Relaxed structures: TaS2

Sheets with different numbers of (0001) layers were taken from layered TaS2, stacked as in the bulk. Each sheet stands free in vacuum, and its atoms and in-plane lattice relaxed.

A sheet of TaS2 (R3m), 5 layers, relaxed in PBE+D3(BJ) (GPAW):
15
Lattice="3.3024 0 0 -1.6512 2.86 0 0 0 39.9543" pbc="T T F"
S 1.651 0.953 6.463
Ta 0 0 8.038
S 1.651 0.953 9.605
S 0 0 12.443
Ta 0 1.907 14.01
S 0 0 15.581
S 0 1.907 18.408
Ta 1.651 0.953 19.975
S 0 1.907 21.547
S 1.651 0.953 24.373
Ta 0 0 25.939
S 1.651 0.953 27.512
S 0 0 30.346
Ta 0 1.907 31.911
S 0 0 33.49
